Relaxed structures: NiGa2S4

In NiGa2S4, every Ga atom was replaced by Al, Sc or In. Each began in the structure of NiGa2S4, and the atoms and the lattice relaxed within its symmetry.

NiAl2S4 (C2/m), spin-polarized, relaxed in rVV10 (our DFT code):
{"group": "C2/m", "cell": {"a": 6.328, "b": 3.651, "c": 12.004, "beta": 90.03}, "sites": [["Al", "4i", 0.166, 0.5, 0.7162], ["Ni", "2a", 0, 0, 0], ["S", "4i", 0.1672, 0.5, 0.3669], ["S", "4i", 0.1683, 0.5, 0.8992]]}

NiAl2S4 (C2/m), spin-polarized, relaxed in r2SCAN+rVV10 (our DFT code):
{"group": "C2/m", "cell": {"a": 6.252, "b": 3.608, "c": 12.01, "beta": 90.01}, "sites": [["Al", "4i", 0.1666, 0.5, 0.7181], ["Ni", "2a", 0, 0, 0], ["S", "4i", 0.1667, 0.5, 0.3643], ["S", "4i", 0.1674, 0.5, 0.8989]]}

NiSc2S4 (C2/m), spin-polarized, not the ground state, relaxed in BEEF-vdW (VASP):
{"group": "C2/m", "cell": {"a": 6.388, "b": 3.689, "c": 12.215, "beta": 100.09}, "sites": [["Ni", "2a", 0, 0, 0], ["S", "4i", 0.1188, 0, 0.3576], ["S", "4i", 0.2026, 0.5, 0.1086], ["Sc", "4i", 0.0829, 0.5, 0.7468]]}

NiSc2S4 (C2/m), spin-polarized, not the ground state, relaxed in r2SCAN+rVV10 (our DFT code):
{"group": "C2/m", "cell": {"a": 6.316, "b": 3.647, "c": 11.838, "beta": 100.28}, "sites": [["Ni", "2a", 0, 0, 0], ["S", "4i", 0.1228, 0, 0.3686], ["S", "4i", 0.2037, 0.5, 0.1118], ["Sc", "4i", 0.08, 0.5, 0.7394]]}

NiIn2S4 (C2/m), spin-polarized, relaxed in BEEF-vdW (VASP):
{"group": "C2/m", "cell": {"a": 6.689, "b": 3.861, "c": 12.967, "beta": 90.12}, "sites": [["In", "4i", 0.1647, 0.5, 0.275], ["Ni", "2a", 0, 0, 0], ["S", "4i", 0.1678, 0.5, 0.6328], ["S", "4i", 0.1699, 0.5, 0.087]]}

NiIn2S4 (C2/m), spin-polarized, relaxed in r2SCAN+rVV10 (our DFT code):
{"group": "C2/m", "cell": {"a": 6.573, "b": 3.791, "c": 12.517, "beta": 90.13}, "sites": [["In", "4i", 0.1652, 0.5, 0.2828], ["Ni", "2a", 0, 0, 0], ["S", "4i", 0.1673, 0.5, 0.6223], ["S", "4i", 0.1685, 0.5, 0.0913]]}

NiAl2S4 (C2/m), held on the lattice of NiGa2S4, spin-polarized, relaxed in rVV10 (our DFT code):
{"group": "C2/m", "cell": {"a": 6.362, "b": 3.671, "c": 12.064, "beta": 90.04}, "sites": [["Al", "4i", 0.1666, 0.5, 0.2824], ["Ni", "2a", 0, 0, 0], ["S", "4i", 0.1664, 0.5, 0.6355], ["S", "4i", 0.1686, 0.5, 0.1]]}

NiAl2S4 (C2/m), held on the lattice of NiGa2S4, spin-polarized, relaxed in BEEF-vdW (VASP):
{"group": "C2/m", "cell": {"a": 6.359, "b": 3.67, "c": 12.445, "beta": 90.15}, "sites": [["Al", "4i", 0.1645, 0.5, 0.7267], ["Ni", "2a", 0, 0, 0], ["S", "4i", 0.1678, 0.5, 0.9028], ["S", "4i", 0.169, 0.5, 0.3523]]}

NiAl2S4 (C2/m), held on the lattice of NiGa2S4, spin-polarized, relaxed in r2SCAN+rVV10 (our DFT code):
{"group": "C2/m", "cell": {"a": 6.262, "b": 3.612, "c": 12.024, "beta": 90.04}, "sites": [["Al", "4i", 0.1669, 0.5, 0.2816], ["Ni", "2a", 0, 0, 0], ["S", "4i", 0.1661, 0.5, 0.6363], ["S", "4i", 0.1676, 0.5, 0.101]]}
